Crystal record: Ru3CoAgAl4 (Fmm2)

Ru3CoAgAl4 was modelled from Ru3NiAgAl4 (Fmm2; itself made from RuAl2 by substitution) by replacing Ni by Co.

How was it computed?
PBEsol: plane-wave DFT (our DFT code), gave the structure
HSE06: hybrid DFT (our DFT code), at the PBEsol geometry
PET-OMat-S: machine-learned potential, relaxed for itself

Computing times, on virtual CPUs of a shared AMD EPYC server
Method | k-points | One run
PBEsol (our DFT code) | 9×9×9 | 3 min on 2 CPUs
r2SCAN (VASP) | 9×9×9 | not given
HLE17 (VASP) | 9×9×9 | not given
HSE06 (our DFT code) | 9×9×9 | 2.3 min on 16 CPUs
HISS (our DFT code) | 9×9×9 | 3.6 min on 16 CPUs
PET-OMat-S | n/a | under 1 s on 1 CPU
One run is the wall time to compute the 9-atom cell from scratch, at fixed geometry with those k-points, plus any analysis of its bands, orbitals and charges, which differs between methods.

HSE06 tends to make a metal's bands too wide and its moments too large, so a GGA is often nearer to measurement. The density of states is a broadened average over interpolated bands, and can be 20% or more from the value at the Fermi level itself. Bulk Ru3CoAgAl4 was computed with parallel spins. At its relaxed geometry under PBEsol, the lower of two antiparallel starts ends within 15 meV per magnetic atom, so the true order is left open.

What does the calculation predict?
Property | Method and value
Formation energy (eV/atom) | PBEsol gives −0.232, PET-OMat-S gives −0.244
Spin moment per atom (μB) | PBEsol gives 0.23, HSE06 gives 0.33
Volume per atom (Å³) | PBEsol gives 13.65, PET-OMat-S gives 14.12
Density of states at E_F (states/eV per atom) | PBEsol gives 0.77, HSE06 gives 0.27

It has no band gap in PBEsol, and the states at the Fermi level are mainly Co d and Ru d. It has none in HSE06 or HISS either.

What is known of its stability?
At 0 K, PET-OMat-S finds a vibration that is very soft or unstable.

Where are the atoms?
The crystal is orthorhombic (Fmm2). Its primitive cell in fractional coordinates:
a, b, c = 4.396, 4.817, 6.88 Å; α, β, γ = 81.62°, 108.63°, 117.15°
Al 0.014 0.3525 0.6756
Al 0.3255 0.9822 0.6687
Al 0.3384 0.3525 0.3244
Al 0.6567 0.9822 0.3313
Co 0.9932 0.9864 0
Ru 0.6718 0.6803 0.6633
Ru 0.0085 0.6803 0.3367
Ru 0.3355 0.6709 0
Ag 0.6563 0.3127 0